ScAl2B5N8 (P3m1)

This crystal was built from GaAl2B5N8 (P3m1; itself made from BN by substitution) by replacing Ga by Sc.

The geometry is from r2SCAN+D3(BJ) (our DFT code, 500 eV cutoff) under symmetry constraints. Values from the hybrid HSE06+D3(BJ) (our DFT code), rVV10 (our DFT code) and vdW-DF2 (VASP) follow a separate relaxation.

Computing times, on virtual CPUs of a shared AMD EPYC server
Method | k-points | One run
r2SCAN+D3(BJ) (our DFT code) | 13×13×1 | 44 s on 1 CPU
rVV10 (our DFT code) | 13×13×1 | 32 s on 1 CPU
vdW-DF2 (VASP) | 13×13×1 | not given
r2SCAN+D3(BJ)-ATM (our DFT code) | 13×13×1 | 25 s on 1 CPU
HSE06+D3(BJ) (our DFT code) | 12×12×1 | 2 min on 2 CPUs
One run is the wall time to compute the 16-atom cell from scratch, at fixed geometry with those k-points, plus any analysis of its bands, orbitals and charges, which differs between methods.

A machine-learned potential finds that this structure, once disturbed, distorts and gains at least 419 meV per atom. HSE06+D3(BJ) (our DFT code): In tests on layered crystals, this functional made a layer's own lattice about 1% too small, and put the layers about 3% too close. HSE06+D3(BJ) tends to make a metal's bands too wide and its moments too large, so a GGA is often nearer to measurement. vdW-DF2 is the second nonlocal van der Waals functional, made for molecules. The density of states is a broadened average over interpolated bands, and can be 20% or more from the value at the Fermi level itself. A review of the runs doubts the density of states from vdW-DF2 (VASP), as the average over energy may be far from the value at the Fermi level itself, and can even change the other way.

Property | r2SCAN+D3(BJ) | HSE06+D3(BJ) | rVV10 | vdW-DF2
Formation energy (eV/atom) | −0.506 | −0.409 | −0.471 | −0.535
Volume per atom (Å³) | 10.71 | 10.34 | 11.14 | 12.12
Density of states within 0.4 eV of E_F (states/eV per atom) | 0.09 | 0.07 | 0.11 | 0.20

It has no band gap in r2SCAN+D3(BJ), and the states at the Fermi level are mainly N p. It has none in HSE06+D3(BJ) either.

The crystal is trigonal (P3m1). Its primitive cell in extended XYZ format, in Å:
16
Lattice="2.7065 0 0 -1.3532 2.3439 0 0 0 27.019" pbc="T T T"
B 0 0 1.893
B 0 0 8.32
B 0 0 18.328
B 0 0 15.053
B 0 0 21.612
N 1.353 0.781 1.973
N 0 1.563 5.481
N 1.353 0.781 8.371
N 0 1.563 12.017
N 1.353 0.781 15.079
N 0 1.563 18.354
N 1.353 0.781 21.631
N 0 1.563 26.345
Al 0 0 4.922
Al 0 0 11.484
Sc 0 0 25.289